Relaxed structures: CdHg2Zn2S5

Hydrostatic pressure was applied to CdHg2Zn2S5. The atoms and the lattice relaxed at each pressure.

CdHg2Zn2S5 (R3m), relaxed in HSE06:
{"group": "R3m", "cell": {"a": 4.029, "c": 49.938}, "sites": [["Cd", "3a", 0, 0, 0.9965], ["Hg", "3a", 0, 0, 0.4715], ["Hg", "3a", 0, 0, 0.734], ["S", "3a", 0, 0, 0.0471], ["S", "3a", 0, 0, 0.3108], ["S", "3a", 0, 0, 0.5223], ["S", "3a", 0, 0, 0.7846], ["S", "3a", 0, 0, 0.9165], ["Zn", "3a", 0, 0, 0.2639], ["Zn", "3a", 0, 0, 0.8695]]}

CdHg2Zn2S5 (R3m), relaxed in PBEsol:
{"group": "R3m", "cell": {"a": 3.978, "c": 49.597}, "sites": [["Cd", "3a", 0, 0, 0.9964], ["Hg", "3a", 0, 0, 0.472], ["Hg", "3a", 0, 0, 0.7341], ["S", "3a", 0, 0, 0.0467], ["S", "3a", 0, 0, 0.3103], ["S", "3a", 0, 0, 0.5227], ["S", "3a", 0, 0, 0.7845], ["S", "3a", 0, 0, 0.9165], ["Zn", "3a", 0, 0, 0.2637], ["Zn", "3a", 0, 0, 0.8697]]}

CdHg2Zn2S5 (R3m), at 2 GPa, relaxed in HSE06:
{"group": "R3m", "cell": {"a": 3.984, "c": 49.579}, "sites": [["Cd", "3a", 0, 0, 0.9965], ["Hg", "3a", 0, 0, 0.4718], ["Hg", "3a", 0, 0, 0.7341], ["S", "3a", 0, 0, 0.047], ["S", "3a", 0, 0, 0.3105], ["S", "3a", 0, 0, 0.5224], ["S", "3a", 0, 0, 0.7845], ["S", "3a", 0, 0, 0.9165], ["Zn", "3a", 0, 0, 0.2637], ["Zn", "3a", 0, 0, 0.8695]]}

CdHg2Zn2S5 (R3m), at 2 GPa, relaxed in PBEsol:
{"group": "R3m", "cell": {"a": 3.933, "c": 49.295}, "sites": [["Cd", "3a", 0, 0, 0.0036], ["Hg", "3a", 0, 0, 0.2657], ["Hg", "3a", 0, 0, 0.5276], ["S", "3a", 0, 0, 0.0836], ["S", "3a", 0, 0, 0.2156], ["S", "3a", 0, 0, 0.4771], ["S", "3a", 0, 0, 0.69], ["S", "3a", 0, 0, 0.9535], ["Zn", "3a", 0, 0, 0.1302], ["Zn", "3a", 0, 0, 0.7365]]}

CdHg2Zn2S5 (R3m), at 2 GPa, relaxed in r2SCAN:
{"group": "R3m", "cell": {"a": 3.959, "c": 49.77}, "sites": [["Cd", "3a", 0, 0, 0.0037], ["Hg", "3a", 0, 0, 0.2656], ["Hg", "3a", 0, 0, 0.5274], ["S", "3a", 0, 0, 0.0837], ["S", "3a", 0, 0, 0.2156], ["S", "3a", 0, 0, 0.4771], ["S", "3a", 0, 0, 0.6902], ["S", "3a", 0, 0, 0.9536], ["Zn", "3a", 0, 0, 0.1301], ["Zn", "3a", 0, 0, 0.7365]]}

CdHg2Zn2S5 (R3m), at 4 GPa, relaxed in HSE06:
{"group": "R3m", "cell": {"a": 3.943, "c": 49.289}, "sites": [["Cd", "3a", 0, 0, 0.0035], ["Hg", "3a", 0, 0, 0.2657], ["Hg", "3a", 0, 0, 0.5279], ["S", "3a", 0, 0, 0.0836], ["S", "3a", 0, 0, 0.2155], ["S", "3a", 0, 0, 0.4774], ["S", "3a", 0, 0, 0.6897], ["S", "3a", 0, 0, 0.9532], ["Zn", "3a", 0, 0, 0.1304], ["Zn", "3a", 0, 0, 0.7364]]}

CdHg2Zn2S5 (R3m), at 4 GPa, relaxed in PBEsol:
{"group": "R3m", "cell": {"a": 3.891, "c": 49.055}, "sites": [["Cd", "3a", 0, 0, 0.0035], ["Hg", "3a", 0, 0, 0.2655], ["Hg", "3a", 0, 0, 0.5273], ["S", "3a", 0, 0, 0.0837], ["S", "3a", 0, 0, 0.2156], ["S", "3a", 0, 0, 0.477], ["S", "3a", 0, 0, 0.6903], ["S", "3a", 0, 0, 0.9537], ["Zn", "3a", 0, 0, 0.1302], ["Zn", "3a", 0, 0, 0.7366]]}

CdHg2Zn2S5 (R3m), at 4 GPa, relaxed in r2SCAN:
{"group": "R3m", "cell": {"a": 3.916, "c": 49.528}, "sites": [["Cd", "3a", 0, 0, 0.0036], ["Hg", "3a", 0, 0, 0.2653], ["Hg", "3a", 0, 0, 0.5271], ["S", "3a", 0, 0, 0.0838], ["S", "3a", 0, 0, 0.2156], ["S", "3a", 0, 0, 0.477], ["S", "3a", 0, 0, 0.6905], ["S", "3a", 0, 0, 0.9538], ["Zn", "3a", 0, 0, 0.1301], ["Zn", "3a", 0, 0, 0.7366]]}

CdHg2Zn2S5 (R3m), at 8 GPa, relaxed in HSE06:
{"group": "R3m", "cell": {"a": 3.87, "c": 48.862}, "sites": [["Cd", "3a", 0, 0, 0.0034], ["Hg", "3a", 0, 0, 0.2654], ["Hg", "3a", 0, 0, 0.5273], ["S", "3a", 0, 0, 0.0837], ["S", "3a", 0, 0, 0.2156], ["S", "3a", 0, 0, 0.4773], ["S", "3a", 0, 0, 0.6902], ["S", "3a", 0, 0, 0.9535], ["Zn", "3a", 0, 0, 0.1303], ["Zn", "3a", 0, 0, 0.7366]]}

CdHg2Zn2S5 (R3m), at 8 GPa, relaxed in PBEsol:
{"group": "R3m", "cell": {"a": 3.817, "c": 48.728}, "sites": [["Cd", "3a", 0, 0, 0.9966], ["Hg", "3a", 0, 0, 0.4734], ["Hg", "3a", 0, 0, 0.735], ["S", "3a", 0, 0, 0.0459], ["S", "3a", 0, 0, 0.3092], ["S", "3a", 0, 0, 0.5231], ["S", "3a", 0, 0, 0.7843], ["S", "3a", 0, 0, 0.9162], ["Zn", "3a", 0, 0, 0.2632], ["Zn", "3a", 0, 0, 0.8699]]}

CdHg2Zn2S5 (R3m), at 8 GPa, relaxed in r2SCAN:
{"group": "R3m", "cell": {"a": 3.84, "c": 49.192}, "sites": [["Cd", "3a", 0, 0, 0.0035], ["Hg", "3a", 0, 0, 0.2649], ["Hg", "3a", 0, 0, 0.5265], ["S", "3a", 0, 0, 0.0839], ["S", "3a", 0, 0, 0.2158], ["S", "3a", 0, 0, 0.4769], ["S", "3a", 0, 0, 0.691], ["S", "3a", 0, 0, 0.9542], ["Zn", "3a", 0, 0, 0.1299], ["Zn", "3a", 0, 0, 0.7368]]}
